Hexagonal Lu5Ni19B6 from first principles

The starting structure is Materials Project mp-8531.

VASP relaxed the atoms and the lattice in PBE, with PBE PAW potentials (B, Ni_pv, Lu_3), a 520 eV cutoff, Gaussian smearing of 0.1 eV and 6×6×2 k-points along the computed cell's own vectors. The spins are collinear and spin–orbit coupling is left out, so no moment has an orbital part. An atom's moment is the part within a sphere round it, so the atoms' moments needn't add up to the cell's.

Computing times, on virtual CPUs of a shared Intel Xeon server
Method | k-points | Work | Runs | Total CPU time
PBE (VASP) | 6×6×2 | 1 cell of 30 atoms, relaxed | 2 | 4.6 h
A total includes any relaxation, mostly from another method's geometry, and further runs for band edges, spin states, other properties or references, whose cells and meshes can differ.

The PBE formation energy is against the pure elements, each relaxed by the same method, and has no fitted corrections. In a test on known compounds, such values lay typically 0.05 eV per atom from measured enthalpies, and over 0.18 in one case of ten. It doesn't show whether the crystal is stable against other compounds.

The crystal is hexagonal, P6/mmm (No. 191), with a = 4.912 Å, c = 16.965 Å. These and the sites are of the conventional cell, and the computed one has 30 atoms.

Element | Site | Position | Spin moment in PBE (μB)
B | 4h | 1/3, 2/3, 0.0906 | 0.00
B | 2d | 1/3, 2/3, 1/2 | 0.00
Ni | 3f | 0, 1/2, 0 | 0.00
Ni | 4h | 1/3, 2/3, 0.2951 | 0.00
Ni | 6i | 0, 1/2, 0.1766 | 0.00
Ni | 6i | 0, 1/2, 0.4145 | 0.00
Lu | 2e | 0, 0, 0.2981 | 0.00
Lu | 2e | 0, 0, 0.0964 | 0.00
Lu | 1b | 0, 0, 1/2 | 0.00

Net spin moment of the 30-atom cell: PBE gives 0.00 μB
Formation energy: PBE gives −0.512 eV/atom
Volume: PBE gives 11.82 Å³ per atom

In PBE the state given has no atom with a moment of 0.1 μB or more, and no gap or one of under 0.1 eV. Its spins started with sizes of 1.5 μB on Ni. The crystal was relaxed from a start with parallel spins. No antiparallel start was tried, and one might keep its moments. The relaxation kept the symmetry of the atoms and their starting spins. Any distortions of under 0.02 Å were then averaged out.

The measured lattice constant a is 4.943 Å (Crystallography Open Database entry 1511622, 1985), while PBE gives 4.912 Å. The measured lattice constant c is 17.161 Å (Crystallography Open Database entry 1511622, 1985), while PBE gives 16.965 Å.